Relaxed structures: YScTa2O8

One point defect at a time was put into YScTa2O8: O vacancy (next to 1 Sc, 1 Ta and 1 Y); Y interstitial. The perfect cell has 24 atoms. Its lattice was held, and the atoms relaxed.

A neutral O vacancy (next to 1 Sc, 1 Ta and 1 Y) in YScTa2O8 (P2), 24-atom cell, relaxed in PBEsol (VASP):
23
Lattice="-4.7401 0 -5.0882 5.1801 0 -5.2578 4.9601 -5.6508 -0.0848" pbc="T T T"
O 1.499 -0.396 -9.23
O 4.249 -5.023 -8.864
O 3.983 -2.213 -8.56
Sc 2.762 -3.907 -7.814
Ta 0.322 -1.014 -7.779
O 1.54 -2.286 -7.074
O 6.425 -5.154 -6.748
O 1.442 -5.12 -6.688
O -0.723 -0.551 -6.195
O 4.323 -0.641 -6.206
O 3.893 -3.504 -6.083
Ta 5.173 -4.618 -5.252
Y 2.65 -1.69 -5.261
Ta 0.198 -4.589 -5.173
Y -2.308 -1.655 -5.167
O 6.417 -3.424 -4.471
O 1.239 -0.484 -4.106
O 4.008 -5.089 -3.683
O 3.783 -2.205 -3.416
Sc 2.522 -3.958 -2.68
Ta 0.113 -1.049 -2.6
O 1.361 -2.307 -1.929
O 3.708 -3.464 -0.914

A neutral Y interstitial in YScTa2O8 (P2), 24-atom cell, spin-polarized, relaxed in PBEsol (VASP):
25
Lattice="-4.7401 0 -5.0882 5.1801 0 -5.2578 4.9601 -5.6508 -0.0848" pbc="T T T"
O 1.466 -0.573 -9.389
O 4.41 -4.925 -8.794
O 4.16 -2.233 -8.214
Sc 2.825 -4.046 -7.757
Ta 0.354 -0.878 -7.718
O 1.535 -2.254 -7.186
O 6.436 -5.072 -6.828
O 1.336 -4.979 -6.676
O -0.98 -0.37 -6.37
O 4.155 -0.458 -6.179
O -0.941 -3.337 -5.99
O 3.716 -3.648 -5.91
Y 5.194 -2.262 -5.471
Y 2.368 -1.592 -5.3
Ta 5.198 -5.021 -5.128
Ta 0.242 -4.541 -5.143
Y -1.87 -1.686 -4.885
O 6.587 -3.505 -4.482
O 1.438 -3.34 -4.273
O 1.714 -0.18 -3.793
O 3.868 -2.051 -3.572
O 3.989 -4.901 -3.51
Ta 0.177 -0.771 -2.691
Sc 2.568 -3.668 -2.557
O 1.521 -2.044 -1.756
